Relaxed structures: InGa2AlAs4

One point defect at a time was put into InGa2AlAs4: Ga vacancy (site 3 of 3); As vacancy (next to 2 Al and 2 In). The perfect cell has 32 atoms. Its lattice was held, and the atoms relaxed.

InGa2AlAs4 (Pmm2), relaxed in r2SCAN:
{"group": "Pmm2", "cell": {"a": 4.083, "b": 8.165, "c": 11.58}, "sites": [["Al", "1c", 0.5, 0, 0.2415], ["Al", "1d", 0.5, 0.5, 0.7591], ["As", "1a", 0, 0, 0.3595], ["As", "1a", 0, 0, 0.8798], ["As", "1b", 0, 0.5, 0.3598], ["As", "1b", 0, 0.5, 0.879], ["As", "2h", 0.5, 0.2496, 0.1206], ["As", "2h", 0.5, 0.2501, 0.6403], ["Ga", "1c", 0.5, 0, 0.7593], ["Ga", "1d", 0.5, 0.5, 0.2403], ["Ga", "2g", 0, 0.2507, 0], ["In", "2g", 0, 0.2497, 0.5]]}

InGa2AlAs4 (Pmm2), relaxed in PBEsol:
{"group": "Pmm2", "cell": {"a": 4.078, "b": 8.156, "c": 11.542}, "sites": [["Al", "1c", 0.5, 0, 0.2416], ["Al", "1d", 0.5, 0.5, 0.7589], ["As", "1a", 0, 0, 0.36], ["As", "1a", 0, 0, 0.8797], ["As", "1b", 0, 0.5, 0.36], ["As", "1b", 0, 0.5, 0.879], ["As", "2h", 0.5, 0.2498, 0.1205], ["As", "2h", 0.5, 0.2498, 0.64], ["Ga", "1c", 0.5, 0, 0.7592], ["Ga", "1d", 0.5, 0.5, 0.2405], ["Ga", "2g", 0, 0.2506, 0], ["In", "2g", 0, 0.2499, 0.5]]}

InGa2AlAs4 (Pmm2), relaxed in r2SCAN+D3(BJ)-ATM:
{"group": "Pmm2", "cell": {"a": 4.067, "b": 8.134, "c": 11.537}, "sites": [["Al", "1a", 0, 0, 0.2414], ["Al", "1b", 0, 0.5, 0.7592], ["As", "1c", 0.5, 0, 0.3594], ["As", "1c", 0.5, 0, 0.8799], ["As", "1d", 0.5, 0.5, 0.3597], ["As", "1d", 0.5, 0.5, 0.879], ["As", "2g", 0, 0.2496, 0.1205], ["As", "2g", 0, 0.25, 0.6404], ["Ga", "1a", 0, 0, 0.7594], ["Ga", "1b", 0, 0.5, 0.2402], ["Ga", "2h", 0.5, 0.2507, 0], ["In", "2h", 0.5, 0.2497, 0.5]]}

A neutral Ga vacancy (site 3 of 3) in InGa2AlAs4 (Pmm2), 32-atom cell, relaxed in r2SCAN:
{"group": "Fmm2", "cell": {"a": 8.165, "b": 16.329, "c": 23.16}, "sites": [["Al", "4a", 0, 0, 0.3717], ["Al", "4a", 0, 0, 0.8708], ["Al", "8c", 0, 0.2482, 0.1279], ["As", "8b", 0.25, 0.25, 0.1886], ["As", "8b", 0.25, 0.25, 0.4305], ["As", "8c", 0, 0.1153, 0.0783], ["As", "8c", 0, 0.1236, 0.3093], ["As", "8c", 0, 0.1247, 0.8094], ["As", "8c", 0, 0.126, 0.5683], ["As", "8d", 0.2487, 0, 0.9307], ["As", "8d", 0.2488, 0, 0.686], ["Ga", "4a", 0, 0, 0.6269], ["Ga", "8c", 0, 0.2487, 0.37], ["Ga", "16e", 0.2493, 0.1242, 0.2476], ["In", "16e", 0.238, 0.1247, 0.0031]]}

A neutral Ga vacancy (site 3 of 3) in InGa2AlAs4 (Pmm2), 32-atom cell, relaxed in PBEsol:
{"group": "Fmm2", "cell": {"a": 8.156, "b": 16.312, "c": 23.084}, "sites": [["Al", "4a", 0, 0, 0.1282], ["Al", "4a", 0, 0, 0.6295], ["Al", "8c", 0, 0.247, 0.3728], ["As", "8b", 0.25, 0.25, 0.0689], ["As", "8b", 0.25, 0.25, 0.3115], ["As", "8c", 0, 0.1099, 0.4189], ["As", "8c", 0, 0.1239, 0.1909], ["As", "8c", 0, 0.1241, 0.6916], ["As", "8c", 0, 0.1253, 0.9311], ["As", "8d", 0.2366, 0, 0.3174], ["As", "8d", 0.2482, 0, 0.5687], ["Ga", "4a", 0, 0, 0.8699], ["Ga", "8c", 0, 0.2492, 0.1303], ["Ga", "16e", 0.2485, 0.1229, 0.2534], ["In", "16e", 0.2362, 0.1245, 0.4961]]}

A neutral Ga vacancy (site 3 of 3) in InGa2AlAs4 (Pmm2), 32-atom cell, relaxed in r2SCAN+D3(BJ)-ATM:
{"group": "Fmm2", "cell": {"a": 8.135, "b": 16.268, "c": 23.074}, "sites": [["Al", "4a", 0, 0, 0.3717], ["Al", "4a", 0, 0, 0.8706], ["Al", "8c", 0, 0.248, 0.1279], ["As", "8b", 0.25, 0.25, 0.1887], ["As", "8b", 0.25, 0.25, 0.4306], ["As", "8c", 0, 0.114, 0.0792], ["As", "8c", 0, 0.1236, 0.3093], ["As", "8c", 0, 0.1245, 0.8091], ["As", "8c", 0, 0.1259, 0.5685], ["As", "8d", 0.2474, 0, 0.1851], ["As", "8d", 0.2485, 0, 0.9308], ["Ga", "4a", 0, 0, 0.6277], ["Ga", "8c", 0, 0.2488, 0.3698], ["Ga", "16e", 0.2489, 0.1238, 0.2473], ["In", "16e", 0.2375, 0.1246, 0.0033]]}

A neutral As vacancy (next to 2 Al and 2 In) in InGa2AlAs4 (Pmm2), 32-atom cell, spin-polarized, relaxed in r2SCAN:
{"group": "Fmm2", "cell": {"a": 8.165, "b": 16.329, "c": 23.16}, "sites": [["Al", "8b", 0.25, 0.25, 0.3774], ["Al", "8d", 0.2302, 0, 0.62], ["As", "4a", 0, 0, 0.4387], ["As", "4a", 0, 0, 0.6864], ["As", "4a", 0, 0, 0.9414], ["As", "8c", 0, 0.2359, 0.183], ["As", "8c", 0, 0.2479, 0.9385], ["As", "16e", 0.2414, 0.1238, 0.3184], ["As", "16e", 0.248, 0.1256, 0.5617], ["Ga", "8b", 0.25, 0.25, 0.1232], ["Ga", "8c", 0, 0.1252, 0.0011], ["Ga", "8c", 0, 0.1253, 0.4987], ["Ga", "8d", 0.2454, 0, 0.879], ["In", "8c", 0, 0.0917, 0.2428], ["In", "8c", 0, 0.1342, 0.753]]}

A neutral As vacancy (next to 2 Al and 2 In) in InGa2AlAs4 (Pmm2), 32-atom cell, spin-polarized, relaxed in PBEsol:
{"group": "Fmm2", "cell": {"a": 8.156, "b": 16.312, "c": 23.084}, "sites": [["Al", "8b", 0.25, 0.25, 0.123], ["Al", "8d", 0.2375, 0, 0.3779], ["As", "4a", 0, 0, 0.0589], ["As", "4a", 0, 0, 0.3133], ["As", "4a", 0, 0, 0.5612], ["As", "8c", 0, 0.2366, 0.8169], ["As", "8c", 0, 0.248, 0.0613], ["As", "16e", 0.2391, 0.1235, 0.6824], ["As", "16e", 0.249, 0.1251, 0.4379], ["Ga", "8b", 0.25, 0.25, 0.3768], ["Ga", "8c", 0, 0.1247, 0.5007], ["Ga", "8c", 0, 0.1251, 0.9988], ["Ga", "8d", 0.246, 0, 0.1213], ["In", "8c", 0, 0.0916, 0.7593], ["In", "8c", 0, 0.1337, 0.2466]]}

A neutral As vacancy (next to 2 Al and 2 In) in InGa2AlAs4 (Pmm2), 32-atom cell, spin-polarized, relaxed in r2SCAN+D3(BJ)-ATM:
{"group": "Fmm2", "cell": {"a": 8.135, "b": 16.268, "c": 23.074}, "sites": [["Al", "8b", 0.25, 0.25, 0.3773], ["Al", "8d", 0.2323, 0, 0.6208], ["As", "4a", 0, 0, 0.4388], ["As", "4a", 0, 0, 0.6865], ["As", "4a", 0, 0, 0.9413], ["As", "8c", 0, 0.236, 0.1829], ["As", "8c", 0, 0.2479, 0.9386], ["As", "16e", 0.2405, 0.1238, 0.3182], ["As", "16e", 0.2483, 0.1253, 0.5618], ["Ga", "8b", 0.25, 0.25, 0.1231], ["Ga", "8c", 0, 0.1251, 0.0012], ["Ga", "8c", 0, 0.1251, 0.4989], ["Ga", "8d", 0.2457, 0, 0.8789], ["In", "8c", 0, 0.0916, 0.2419], ["In", "8c", 0, 0.1342, 0.7532]]}
